Relaxed structures: NiAl3

In NiAl3, every Ni atom was replaced by Ru or Ir. Each began in the structure of NiAl3, and the atoms and the lattice relaxed within its symmetry.

NiAl3 (Cmcm), relaxed in r2SCAN (our DFT code):
{"group": "Cmcm", "cell": {"a": 3.637, "b": 8.556, "c": 7.418}, "sites": [["Al", "4c", 0, 0.0601, 0.25], ["Al", "8f", 0, 0.3543, 0.0539], ["Ni", "4c", 0, 0.2294, 0.75]]}

NiAl3 (Cmcm), relaxed in PBEsol (our DFT code):
{"group": "Cmcm", "cell": {"a": 3.612, "b": 8.605, "c": 7.435}, "sites": [["Al", "4c", 0, 0.06, 0.25], ["Al", "8f", 0, 0.3551, 0.0528], ["Ni", "4c", 0, 0.2293, 0.75]]}

NiAl3 (Cmcm), relaxed in BLYP (VASP):
{"group": "Cmcm", "cell": {"a": 3.706, "b": 8.716, "c": 7.629}, "sites": [["Al", "4c", 0, 0.0616, 0.25], ["Al", "8f", 0, 0.3549, 0.051], ["Ni", "4c", 0, 0.2248, 0.75]]}

NiAl3 (Cmcm), relaxed in mBEEF (VASP) (doubtful: it relaxed to a cell whose proportions differ from the given one's by over 8%):
{"group": "Cmcm", "cell": {"a": 3.401, "b": 8.788, "c": 7.616}, "sites": [["Al", "4c", 0, 0.0601, 0.25], ["Al", "8f", 0, 0.3588, 0.0495], ["Ni", "4c", 0, 0.2305, 0.75]]}

NiAl3 (Cmcm), relaxed in r2SCAN+SOC (our DFT code):
{"group": "Cmcm", "cell": {"a": 3.637, "b": 8.555, "c": 7.419}, "sites": [["Al", "4c", 0, 0.0601, 0.25], ["Al", "8f", 0, 0.3543, 0.0539], ["Ni", "4c", 0, 0.2294, 0.75]]}

NiAl3 (Cmcm), relaxed in HSE06 (our DFT code):
{"group": "Cmcm", "cell": {"a": 3.476, "b": 8.75, "c": 7.599}, "sites": [["Al", "4c", 0, 0.0596, 0.25], ["Al", "8f", 0, 0.357, 0.0505], ["Ni", "4c", 0, 0.2298, 0.75]]}

NiAl3 (Cmcm), relaxed in vdW-DF-cx (SIESTA):
{"group": "Cmcm", "cell": {"a": 3.629, "b": 8.667, "c": 7.487}, "sites": [["Al", "4c", 0, 0.0601, 0.25], ["Al", "8f", 0, 0.3557, 0.052], ["Ni", "4c", 0, 0.2288, 0.75]]}

RuAl3 (Cmcm), relaxed in r2SCAN (our DFT code):
{"group": "Cmcm", "cell": {"a": 3.063, "b": 9.414, "c": 8.304}, "sites": [["Al", "4c", 0, 0.0381, 0.25], ["Al", "8f", 0, 0.361, 0.0376], ["Ru", "4c", 0, 0.2425, 0.75]]}

RuAl3 (Cmcm), relaxed in PBEsol (our DFT code):
{"group": "Cmcm", "cell": {"a": 3.066, "b": 9.398, "c": 8.299}, "sites": [["Al", "4c", 0, 0.0388, 0.25], ["Al", "8f", 0, 0.3611, 0.0374], ["Ru", "4c", 0, 0.2419, 0.75]]}

RuAl3 (Cmcm), relaxed in BLYP (VASP):
{"group": "Cmcm", "cell": {"a": 3.203, "b": 9.441, "c": 8.445}, "sites": [["Al", "4c", 0, 0.0407, 0.25], ["Al", "8f", 0, 0.3602, 0.039], ["Ru", "4c", 0, 0.2401, 0.75]]}

RuAl3 (Cmcm), relaxed in r2SCAN+SOC (our DFT code):
{"group": "Cmcm", "cell": {"a": 3.063, "b": 9.415, "c": 8.303}, "sites": [["Al", "4c", 0, 0.0381, 0.25], ["Al", "8f", 0, 0.361, 0.0376], ["Ru", "4c", 0, 0.2424, 0.75]]}

RuAl3 (Cmcm), relaxed in HSE06 (our DFT code):
{"group": "Cmcm", "cell": {"a": 3.068, "b": 9.372, "c": 8.329}, "sites": [["Al", "4c", 0, 0.0396, 0.25], ["Al", "8f", 0, 0.3597, 0.0393], ["Ru", "4c", 0, 0.2421, 0.75]]}

IrAl3 (Cmcm), relaxed in mBEEF (VASP):
{"group": "Cmcm", "cell": {"a": 2.979, "b": 9.408, "c": 8.408}, "sites": [["Al", "4c", 0, 0.0404, 0.25], ["Al", "8f", 0, 0.3657, 0.0329], ["Ir", "4c", 0, 0.2381, 0.75]]}

IrAl3 (Cmcm), relaxed in r2SCAN+SOC (our DFT code):
{"group": "Cmcm", "cell": {"a": 2.992, "b": 9.481, "c": 8.408}, "sites": [["Al", "4c", 0, 0.0379, 0.25], ["Al", "8f", 0, 0.3653, 0.0323], ["Ir", "4c", 0, 0.2398, 0.75]]}

IrAl3 (Cmcm), relaxed in HSE06 (our DFT code):
{"group": "Cmcm", "cell": {"a": 2.996, "b": 9.439, "c": 8.461}, "sites": [["Al", "4c", 0, 0.0401, 0.25], ["Al", "8f", 0, 0.3653, 0.0332], ["Ir", "4c", 0, 0.2381, 0.75]]}

IrAl3 (Cmcm), relaxed in vdW-DF-cx (SIESTA):
{"group": "Cmcm", "cell": {"a": 3.017, "b": 9.52, "c": 8.475}, "sites": [["Al", "4c", 0, 0.0383, 0.25], ["Al", "8f", 0, 0.3657, 0.0317], ["Ir", "4c", 0, 0.2389, 0.75]]}

RuAl3 (Cmcm), held on the lattice of NiAl3, relaxed in r2SCAN (our DFT code) (doubtful: two programs disagree under PBEsol):
{"group": "Cmcm", "cell": {"a": 3.637, "b": 8.556, "c": 7.418}, "sites": [["Al", "4c", 0, 0.0342, 0.25], ["Al", "8f", 0, 0.354, 0.0649], ["Ru", "4c", 0, 0.2632, 0.75]]}

RuAl3 (Cmcm), held on the lattice of NiAl3, relaxed in PBEsol (our DFT code) (doubtful: two programs disagree under PBEsol):
{"group": "Cmcm", "cell": {"a": 3.555, "b": 8.669, "c": 7.491}, "sites": [["Al", "4c", 0, 0.039, 0.25], ["Al", "8f", 0, 0.3566, 0.0586], ["Ru", "4c", 0, 0.2537, 0.75]]}

RuAl3 (Cmcm), held on the lattice of NiAl3, relaxed in BLYP (VASP):
{"group": "Cmcm", "cell": {"a": 3.708, "b": 8.715, "c": 7.627}, "sites": [["Al", "4c", 0, 0.0365, 0.25], ["Al", "8f", 0, 0.3535, 0.0618], ["Ru", "4c", 0, 0.2564, 0.75]]}

RuAl3 (Cmcm), held on the lattice of NiAl3, relaxed in r2SCAN+SOC (our DFT code):
{"group": "Cmcm", "cell": {"a": 3.636, "b": 8.557, "c": 7.42}, "sites": [["Al", "4c", 0, 0.0342, 0.25], ["Al", "8f", 0, 0.354, 0.0648], ["Ru", "4c", 0, 0.2633, 0.75]]}

RuAl3 (Cmcm), held on the lattice of NiAl3, relaxed in HSE06 (our DFT code):
{"group": "Cmcm", "cell": {"a": 3.476, "b": 8.748, "c": 7.599}, "sites": [["Al", "4c", 0, 0.0379, 0.25], ["Al", "8f", 0, 0.3564, 0.0559], ["Ru", "4c", 0, 0.2526, 0.75]]}
